Computed properties of GePoS (P21/m)

This crystal was modelled from GeSeTe (P21/m) by replacing Se by Po, then replacing Te by S.

VASP relaxed the cell in rev-vdW-DF2, with PBE PAW potentials (S, Ge_d, Po_d), a 500 eV cutoff, Gaussian smearing of 0.1 eV. That geometry also served for the hybrid HSE06 (VASP).

Computing times, on virtual CPUs of a shared Intel Xeon server
Method | k-points | One run
rev-vdW-DF2 (VASP) | 7×10×6 | 2.1 min on 8 CPUs
r2SCAN+rVV10 (VASP) | 7×10×6 | 4.8 min on 6 CPUs
OFR2 (VASP) | 7×10×6 | 2.4 min on 6 CPUs
HSE06 (VASP) | 6×10×6 | 84 min on 16 CPUs
One run is the wall time to compute the 6-atom cell from scratch, at fixed geometry with those k-points, plus any analysis of its bands, orbitals and charges, which differs between methods. HSE06 (VASP) takes its exact exchange from every second k-point along each axis.

The formation energy's elemental references include the S8 molecule. Spin-orbit coupling splits the 6p bands of Po by 2 eV or more, so the gaps, masses and densities of states of a method without it are rough. HSE06 tends to make a metal's bands too wide and its moments too large, so a GGA is often nearer to measurement. The density of states is a broadened average over interpolated bands, and can be 20% or more from the value at the Fermi level itself.

The crystal is monoclinic (P21/m). Its primitive cell in fractional coordinates:
a, b, c = 6.215, 3.728, 6.557 Å; α, β, γ = 90°, 90.21°, 90°
Ge 0.0508 0.75 0.2721
Ge 0.9492 0.25 0.7279
Po 0.3416 0.75 0.8819
Po 0.6584 0.25 0.1181
S 0.7667 0.75 0.5487
S 0.2333 0.25 0.4513

Property | rev-vdW-DF2 | HSE06
Formation energy (eV/atom) | −0.084 | n/a
Volume per atom (Å³) | 25.32 | n/a
Density of states within 0.4 eV of E_F (states/eV per atom) | 0.50 | 0.39

It has no band gap in rev-vdW-DF2, and the states at the Fermi level are mainly Po p and S p. It has none in HSE06 either.